Relaxed structures: LiLu4AlSe8

One point defect at a time was put into LiLu4AlSe8: Se vacancy (next to 1 Al); Cu interstitial. The perfect cell has 28 atoms. Its lattice was held, and the atoms relaxed.

A neutral Se vacancy (next to 1 Al) in LiLu4AlSe8 (F-43m), 28-atom cell, relaxed in PBEsol (VASP):
27
Lattice="5.6068 0 5.6068 5.6068 0 -5.6068 0 11.2136 0" pbc="T T T"
Lu 4.298 6.982 -4.2
Se 4.214 9.76 -4.136
Se 4.204 1.318 -1.402
Lu 6.855 1.324 -1.378
Se 7.04 4.146 -1.409
Se 4.247 6.938 -1.36
Se 1.471 9.76 -1.393
Lu 1.407 6.982 -1.309
Lu 4.266 9.77 -1.34
Se 7.012 9.866 -1.318
Al 5.675 5.558 0.068
Lu 4.228 1.324 1.248
Se 6.946 1.376 1.34
Lu 1.333 4.193 1.333
Se 9.836 4.227 1.303
Se 4.198 4.146 1.433
Se 1.397 6.904 1.397
Se 7.053 6.997 1.446
Se 4.288 9.866 1.405
Lu 7.021 9.861 1.414
Se 1.48 1.416 1.48
Li 8.379 2.833 2.772
Li 2.774 8.448 2.774
Se 6.91 4.227 4.23
Lu 4.234 4.462 4.234
Se 4.28 7.076 4.28
Al 5.322 0.206 5.322

A neutral Cu interstitial in LiLu4AlSe8 (F-43m), 28-atom cell, relaxed in PBEsol (VASP):
{"group": "C2", "cell": {"a": 11.214, "b": 11.214, "c": 11.214, "beta": 90.0}, "sites": [["Al", "4c", 0.2469, 0.2484, 0.2482], ["Cu", "2b", 0, 0.2705, 0.5], ["Li", "2a", 0, 0.9972, 0], ["Li", "2b", 0, 0.5078, 0.5], ["Lu", "4c", 0.1249, 0.8687, 0.3717], ["Lu", "4c", 0.1262, 0.6312, 0.1255], ["Lu", "4c", 0.129, 0.3693, 0.875], ["Lu", "4c", 0.1382, 0.118, 0.6394], ["Se", "4c", 0.1191, 0.1245, 0.3804], ["Se", "4c", 0.1218, 0.378, 0.1248], ["Se", "4c", 0.1237, 0.6281, 0.3685], ["Se", "4c", 0.1246, 0.6219, 0.8753], ["Se", "4c", 0.1257, 0.8718, 0.623], ["Se", "4c", 0.1292, 0.8741, 0.131], ["Se", "4c", 0.1305, 0.372, 0.6296], ["Se", "4c", 0.1307, 0.1277, 0.8774]]}
